Relaxed structures: In2GaPAs2

Hydrostatic pressure was applied to In2GaPAs2. The atoms and the lattice relaxed at each pressure.

In2GaPAs2 (Immm), unstable to distortion according to a learned potential, relaxed in LDA (SIESTA):
{"group": "Immm", "cell": {"a": 3.848, "b": 5.517, "c": 11.605}, "sites": [["As", "4i", 0, 0, 0.1566], ["Ga", "2b", 0, 0.5, 0.5], ["In", "4j", 0, 0.5, 0.1616], ["P", "2c", 0, 0, 0.5]]}

In2GaPAs2 (Immm), at 1 GPa, relaxed in PBEsol (VASP):
{"group": "Immm", "cell": {"a": 3.839, "b": 5.501, "c": 11.578}, "sites": [["As", "4i", 0, 0, 0.1561], ["Ga", "2b", 0, 0.5, 0.5], ["In", "4j", 0, 0.5, 0.1616], ["P", "2c", 0, 0, 0.5]]}

In2GaPAs2 (Immm), at 1 GPa, relaxed in LDA (SIESTA):
{"group": "Immm", "cell": {"a": 3.834, "b": 5.493, "c": 11.555}, "sites": [["As", "4i", 0, 0, 0.1567], ["Ga", "2b", 0, 0.5, 0.5], ["In", "4j", 0, 0.5, 0.1618], ["P", "2c", 0, 0, 0.5]]}

In2GaPAs2 (Immm), at 2 GPa, relaxed in PBEsol (VASP):
{"group": "Immm", "cell": {"a": 3.825, "b": 5.476, "c": 11.534}, "sites": [["As", "4i", 0, 0, 0.1561], ["Ga", "2b", 0, 0.5, 0.5], ["In", "4j", 0, 0.5, 0.1618], ["P", "2c", 0, 0, 0.5]]}

In2GaPAs2 (Immm), at 2 GPa, relaxed in LDA (SIESTA):
{"group": "Immm", "cell": {"a": 3.82, "b": 5.47, "c": 11.512}, "sites": [["As", "4i", 0, 0, 0.1567], ["Ga", "2b", 0, 0.5, 0.5], ["In", "4j", 0, 0.5, 0.162], ["P", "2c", 0, 0, 0.5]]}

In2GaPAs2 (Immm), at 4 GPa, relaxed in PBEsol (VASP):
{"group": "Immm", "cell": {"a": 3.798, "b": 5.436, "c": 11.448}, "sites": [["As", "4i", 0, 0, 0.1562], ["Ga", "2b", 0, 0.5, 0.5], ["In", "4j", 0, 0.5, 0.1621], ["P", "2c", 0, 0, 0.5]]}

In2GaPAs2 (Immm), at 4 GPa, relaxed in LDA (SIESTA):
{"group": "Immm", "cell": {"a": 3.792, "b": 5.429, "c": 11.43}, "sites": [["As", "4i", 0, 0, 0.1567], ["Ga", "2b", 0, 0.5, 0.5], ["In", "4j", 0, 0.5, 0.1622], ["P", "2c", 0, 0, 0.5]]}
